Relaxed structures from a DFT study of 3C-SiC (F-43m) with Ge on 3.7% of the Si sites (1.8×10²¹ cm⁻³); periodic array of neutral dopants, at the undoped r2SCAN lattice

They can include metastable forms, forms that only their symmetry keeps from distorting, and reference structures, such as a clean host or a free molecule. Many lattices were held, and may come from another functional.

A doped cell (GeSi26C27), relaxed in r2SCAN on the undoped crystal's lattice:
{"group": "F-43m", "cell": {"a": 13.07}, "sites": [["C", "4c", 0.25, 0.25, 0.25], ["C", "16e", 0.0834, 0.0834, 0.5834], ["C", "16e", 0.0863, 0.0863, 0.9137], ["C", "24g", 0.0834, 0.25, 0.75], ["C", "48h", 0.0833, 0.0833, 0.2499], ["Ge", "4a", 0, 0, 0], ["Si", "16e", 0.1667, 0.1667, 0.3333], ["Si", "16e", 0.1667, 0.1667, 0.6667], ["Si", "24f", 0, 0, 0.3333], ["Si", "48h", 0.0002, 0.1673, 0.8327]]}
